Computed properties of Pb2Sn2S2TeSe (Pm)

Pb2Sn2S2TeSe was built from PbSnSSe (R3m; itself made from PbS by substitution) by making a 1 + 1 superlattice of Se and Te (10-10) planes.

Structure relaxed by PBE in the program VASP. Also run on that structure: mBJ (VASP). Relaxed separately: the machine-learned potential PET-MAD-S 1.6.

Computing times, on virtual CPUs of a shared server
Method | k-points | One run
PBE (VASP) | 6×3×3 | 3.7 min on 1 CPU
mBJ (VASP) | 6×3×3 | 3.1 min on 1 CPU
PET-MAD-S 1.6 | n/a | under 1 s on 1 CPU
One run is the wall time to compute the 8-atom cell from scratch, at fixed geometry with those k-points, plus any analysis of its bands, orbitals and charges, which differs between methods.

Spin-orbit coupling is left out of the properties listed below, though the crystal holds Pb and Te. The formation energy's elemental references include the S8 molecule.

The crystal is monoclinic (Pm). Its primitive cell in fractional coordinates:
a, b, c = 4.327, 7.514, 7.586 Å; α, β, γ = 70.86°, 90°, 90°
S 0 0.7564 0.7523
S 0.5 0.2529 0.7368
Te 0 0.2584 0.2359
Se 0.5 0.7578 0.224
Sn 0 0.9812 0.9981
Sn 0.5 0.5187 0.99
Pb 0 0.4836 0.5319
Pb 0.5 0.991 0.531

Property | Method and value
Band gap (eV) | PBE gives 0.13, mBJ gives 0.54
Formation energy (eV/atom) | PBE gives −0.429, PET-MAD-S 1.6 gives −0.500
Volume per atom (Å³) | PBE gives 29.12, PET-MAD-S 1.6 gives 29.46
Bulk modulus (GPa) | PET-MAD-S 1.6 gives 22
Harmonic-mean hole mass (m_e) | mBJ gives 0.16

The PBE gap is so narrow that the bands may be crossed or inverted.

At 0 K, PET-MAD-S 1.6 finds no imaginary vibration in a supercell of 16 atoms.